NaAg3TiSe4 (P-43m)

The starting structure is a calculated one, made by putting other elements into a structure from the Materials Project or the Crystallography Open Database and relaxing it with the learned potential PET-OMat.

How was it computed?
The geometry is from r2SCAN (our DFT code, 500 eV cutoff) under symmetry constraints. Single-point runs followed with G0W0@HSE06 (VASP). Values from PBEsol (VASP) follow a separate relaxation.

Computing times, on virtual CPUs of a shared AMD EPYC server
Method | k-points | One run
r2SCAN (our DFT code) | 4×4×4 | 26 s on 1 CPU
PBEsol (VASP) | 4×4×4 | not given
SCAN (VASP) | 4×4×4 | not given
MS1 (VASP) | 4×4×4 | not given
HSE06 (VASP) | 3×3×3 | not given
HISS (our DFT code) | 3×3×3 | 47 s on 2 CPUs
G0W0@HSE06 (VASP) | 2×2×2 | not given
evGW0@r2SCAN (VASP) | 2×2×2 | not given
One run is the wall time to compute the 9-atom cell from scratch, at fixed geometry with those k-points, plus any analysis of its bands, orbitals and charges, which differs between methods.

The G0W0@HSE06 gap is rough, as its basis and k-mesh aren't fully converged.

Where are the atoms?
The crystal is cubic (P-43m). Its primitive cell in extended XYZ format, in Å:
9
Lattice="6.2399 0 0 0 6.2399 0 0 0 6.2399" pbc="T T T"
Na 0 0 0
Ti 3.12 3.12 3.12
Se 1.706 1.706 1.706
Se 1.706 4.534 4.534
Se 4.534 4.534 1.706
Se 4.534 1.706 4.534
Ag 0 3.12 3.12
Ag 3.12 0 3.12
Ag 3.12 3.12 0

Na has 4 Se at 2.96 Å.

What does the calculation predict?
Property | r2SCAN | G0W0@HSE06 | PBEsol
Band gap (eV) | 1.54 | 2.46 | 1.18
Formation energy (eV/atom) | −0.754 | n/a | −0.617
Volume per atom (Å³) | 26.99 | n/a | 25.88
Mean static permittivity | 7.6 | n/a | 8.1
Bulk modulus (GPa) | n/a | n/a | 36
Harmonic-mean electron mass (m_e) | 1.776 | n/a | 0.568

In r2SCAN the gap is indirect; the valence edge is mainly Se p and Ag d. The self-consistent evGW0@r2SCAN in the program VASP gives a band gap of 2.20 eV.

What is known of its stability?
At 0 K, r2SCAN finds no imaginary vibration at the zone centre.